Relaxed structures: RuWO5

In RuWO5, every Ru atom was replaced by Nb, Mo or Ir. Each began in the structure of RuWO5, and the atoms and the lattice relaxed within its symmetry.

RuWO5 (Amm2), relaxed in PBE (Quantum ESPRESSO):
{"group": "Amm2", "cell": {"a": 3.762, "b": 3.945, "c": 12.433}, "sites": [["O", "2a", 0, 0, 0.3224], ["O", "2a", 0, 0, 0.6848], ["O", "2a", 0, 0, 0.9949], ["O", "2b", 0.5, 0, 0.1521], ["O", "2b", 0.5, 0, 0.8442], ["Ru", "2a", 0, 0, 0.1517], ["W", "2a", 0, 0, 0.8498]]}

MoWO5 (Amm2), spin-polarized, relaxed in PBE (Quantum ESPRESSO):
{"group": "Amm2", "cell": {"a": 3.808, "b": 3.886, "c": 12.741}, "sites": [["Mo", "2a", 0, 0, 0.147], ["O", "2a", 0, 0, 0.3205], ["O", "2a", 0, 0, 0.6859], ["O", "2a", 0, 0, 0.997], ["O", "2b", 0.5, 0, 0.1482], ["O", "2b", 0.5, 0, 0.8491], ["W", "2a", 0, 0, 0.8522]]}

NbWO5 (Amm2), held on the lattice of RuWO5, relaxed in PBE (Quantum ESPRESSO):
{"group": "Amm2", "cell": {"a": 3.762, "b": 3.945, "c": 12.433}, "sites": [["Nb", "2a", 0, 0, 0.1464], ["O", "2a", 0, 0, 0.3339], ["O", "2a", 0, 0, 0.6739], ["O", "2a", 0, 0, 0.9963], ["O", "2b", 0.5, 0, 0.1648], ["O", "2b", 0.5, 0, 0.841], ["W", "2a", 0, 0, 0.8436]]}
